Orthorhombic CdHg2SSe2 from first principles

This crystal was derived from CdZn2SSe2 (Imm2; itself made from ZnSe by substitution) by replacing Zn by Hg.

How was it computed?
Structure relaxed by r2SCAN in the program VASP. Also run on that structure: the hybrid HSE06 (VASP). Relaxed separately: PBEsol (VASP).

Computing times, on virtual CPUs of a shared Intel Xeon server
Method | k-points | One run
r2SCAN (VASP) | 9×9×9 | not given
r2SCAN (GPAW) | 9×9×9 | 9.3 min on 8 CPUs
PBEsol (VASP) | 9×9×9 | not given
LAK (VASP) | 9×9×9 | not given
TASK (GPAW) | 9×9×9 | 13 min on 8 CPUs
PBE0 (VASP) | 5×5×5 | not given
HSE06 (VASP) | 5×5×5 | not given
One run is the wall time to compute the 6-atom cell from scratch, at fixed geometry with those k-points, plus any analysis of its bands, orbitals and charges, which differs between methods.

Spin-orbit coupling is left out of the properties listed below, though the crystal holds Hg. The formation energy's elemental references include the S8 molecule.

Where are the atoms?
The crystal is orthorhombic (Imm2). Its primitive cell in POSCAR format:
CdHg2SSe2
1.0
-4.3069 0 0
0 0 -6.084
2.1535 -6.4605 -3.042
S Hg Se Cd
1 2 2 1
Direct
0.5 0.2437 0
0.6611 0.3318 0.3221
0.3389 0.6539 0.6779
0.1648 0.5879 0.3297
0.8352 0.9176 0.6703
0 0.0151 0

Cd has 2 S at 2.56 and 2 Se at 2.66 Å; Hg has 1 S at 2.57 and 3 Se at 2.67 to 2.68 Å.

What does the calculation predict?
Property | r2SCAN | HSE06 | PBEsol
Band gap (eV) | 0.00 | 0.48 | 0.00
Formation energy (eV/atom) | −0.403 | n/a | −0.319
Volume per atom (Å³) | 28.21 | n/a | 27.55

It has no band gap in r2SCAN. PBE0 typically makes a semiconductor's gap 0.5 eV too wide. The hybrid PBE0 in the program VASP disagrees on the band gap, giving 1.01 eV.

What is known of its stability?
At 0 K, the machine-learned potential MACE-MPA-0 finds no imaginary vibration in a supercell of 24 atoms.